Relaxed structures: TaNbN

Films of TaNbN with (100) faces were cut to different thicknesses. Each has the bulk's composition, and bare surfaces. Indices refer to the conventional cell of the ordered crystal (P4/nmm). The in-plane lattice was held at the bulk's, and all atoms relaxed.

The (100) surface of TaNbN (P4/nmm), 4.7 Å film, relaxed in PBEsol (Quantum ESPRESSO):
9
Lattice="3.1202 0 0 0 7.9033 0 0 0 16.1223" pbc="T T F"
Nb 0 0.929 6.473
N 0 2.948 6.502
Ta 0 4.93 6.68
Ta 1.56 2.778 8.061
N 1.56 5.022 8.061
Nb 1.56 7.288 8.061
Ta 0 4.93 9.443
Nb 0 0.929 9.649
N 0 2.948 9.62

The (100) surface of TaNbN (P4/nmm), 6.2 Å film, relaxed in PBEsol (Quantum ESPRESSO):
12
Lattice="3.1202 0 0 0 7.9033 0 0 0 17.6834" pbc="T T F"
Nb 0 0.9 6.417
N 0 2.917 6.538
Ta 0 4.924 6.728
Nb 1.56 7.155 8
Ta 1.56 2.683 8.071
N 1.56 4.904 8.097
N 0 2.999 9.586
Ta 0 5.22 9.613
Nb 0 0.748 9.683
Ta 1.56 2.979 10.955
N 1.56 4.987 11.145
Nb 1.56 7.004 11.266

The (100) surface of TaNbN (P4/nmm), 7.8 Å film, relaxed in PBEsol (Quantum ESPRESSO):
15
Lattice="3.1202 0 0 0 7.9033 0 0 0 19.2446" pbc="T T F"
Nb 0 0.953 6.361
N 0 2.943 6.546
Ta 0 4.937 6.725
Nb 1.56 7.182 7.922
Ta 1.56 2.718 8.108
N 1.56 4.937 8.143
Nb 0 0.764 9.622
N 0 2.999 9.622
Ta 0 5.306 9.622
Ta 1.56 2.718 11.137
N 1.56 4.937 11.102
Nb 1.56 7.182 11.322
Ta 0 4.937 12.519
N 0 2.943 12.698
Nb 0 0.953 12.883
